Rb2PbCdCl6 (P4/mmm)

Rb2PbCdCl6 was modelled from Cs2PbCdCl6 (P4/mmm; itself made from CsPbCl3 by substitution) by replacing Cs by Rb.

The geometry is from PBEsol (VASP, 450 eV cutoff) under symmetry constraints. Single-point runs followed with the hybrid HSE06@PBE (GPAW). Values from the machine-learned potential SevenNet-l3i5 follow a separate relaxation.

Computing times, on virtual CPUs of a shared server
Method | k-points | One run
PBEsol (VASP) | 4×4×2 | not given
rSCAN (GPAW) | 4×4×2 | 9 min on 2 CPUs
HSE06@PBE (GPAW) | 3×3×1 | 58 s on 2 CPUs
SevenNet-l3i5 | n/a | under 1 s on 1 CPU
One run is the wall time to compute the 10-atom cell from scratch, at fixed geometry with those k-points, plus any analysis of its bands, orbitals and charges, which differs between methods.

A machine-learned potential finds that this structure, once disturbed, distorts and gains at least 31 meV per atom. Spin-orbit coupling is left out of the properties listed below, though the crystal holds Pb.

The crystal is tetragonal (P4/mmm). Its primitive cell in POSCAR format:
Rb2PbCdCl6
1.0
-5.4548 0 0
0 -5.4548 0
0 0 10.6549
Cl Cd Rb Pb
6 1 2 1
Direct
0 0.5 0
0.5 0 0
0.5 0.5 0.766
0 0.5 0.5
0.5 0 0.5
0.5 0.5 0.234
0.5 0.5 0
0 0 0.7768
0 0 0.2232
0.5 0.5 0.5

Cd has 6 Cl at 2.49 to 2.73 Å; Pb has 6 Cl at 2.73 to 2.83 Å.

At 0 K, PBEsol finds it unstable, with imaginary vibration at the zone centre (down to 52i cm⁻¹).

Property | Method and value
Band gap (eV) | PBEsol gives 0.94, HSE06@PBE gives 1.81
Formation energy (eV/atom) | PBEsol gives −1.465, SevenNet-l3i5 gives −1.486
Volume per atom (Å³) | PBEsol gives 31.70, SevenNet-l3i5 gives 33.55
Harmonic-mean electron mass (m_e) | PBEsol gives 0.380
Harmonic-mean hole mass (m_e) | PBEsol gives 0.23
Highest TO phonon at Γ (cm⁻¹) | PBEsol gives 266, SevenNet-l3i5 gives 239

In PBEsol the gap is indirect; the valence edge is mainly Cl p and Pb s.